Relaxed structures: Pd4Se

Films of Pd4Se with (001) faces were cut to different thicknesses. Each has the bulk's composition, and bare surfaces. The in-plane lattice was held at the bulk's, and all atoms relaxed.

Pd4Se (P-421c), relaxed in PBE (CP2K):
{"group": "P-42_1c", "cell": {"a": 5.336, "c": 5.756}, "sites": [["Pd", "8e", 0.1251, 0.7317, 0.3465], ["Se", "2a", 0, 0, 0]]}

The (001) surface of Pd4Se (P-421c), 5.6 Å film, relaxed in PBE (CP2K):
10
Lattice="5.3354 0 0 0 5.3354 0 0 0 17.5584" pbc="T T F"
Se 0 0 6.094
Pd 4.065 1.898 7.079
Pd 1.271 3.437 7.079
Pd 1.472 0.821 7.834
Pd 3.864 4.514 7.834
Pd 4.14 1.847 9.724
Pd 1.196 3.489 9.724
Pd 1.397 0.77 10.479
Pd 3.939 4.566 10.479
Se 2.668 2.668 11.465

The (001) surface of Pd4Se (P-421c), 8.5 Å film, relaxed in PBE (CP2K):
15
Lattice="5.3354 0 0 0 5.3354 0 0 0 20.3784" pbc="T T F"
Pd 4.048 2.077 6.657
Pd 1.287 3.259 6.657
Se 0 0 7.083
Pd 1.927 1.144 8.221
Pd 3.408 4.191 8.221
Pd 4.645 1.378 9.28
Pd 0.691 3.957 9.28
Se 2.668 2.668 10.189
Pd 1.378 0.691 11.098
Pd 3.957 4.645 11.098
Pd 4.191 1.927 12.157
Pd 1.144 3.408 12.157
Se 0 0 13.295
Pd 2.077 1.287 13.722
Pd 3.259 4.048 13.722

The (001) surface of Pd4Se (P-421c), 11.3 Å film, relaxed in PBE (CP2K):
20
Lattice="5.3354 0 0 0 5.3354 0 0 0 23.1984" pbc="T T F"
Pd 4.052 2.075 6.642
Pd 1.283 3.26 6.642
Se 0 0 7.042
Pd 1.92 1.132 8.185
Pd 3.416 4.204 8.185
Pd 4.658 1.382 9.269
Pd 0.678 3.954 9.269
Se 2.668 2.668 10.117
Pd 1.426 0.687 11.074
Pd 3.909 4.649 11.074
Pd 4.094 1.981 12.124
Pd 1.241 3.355 12.124
Se 0 0 13.082
Pd 1.99 1.286 13.93
Pd 3.345 4.049 13.93
Pd 4.588 1.536 15.014
Pd 0.748 3.799 15.014
Se 2.668 2.668 16.156
Pd 1.384 0.592 16.557
Pd 3.951 4.743 16.557
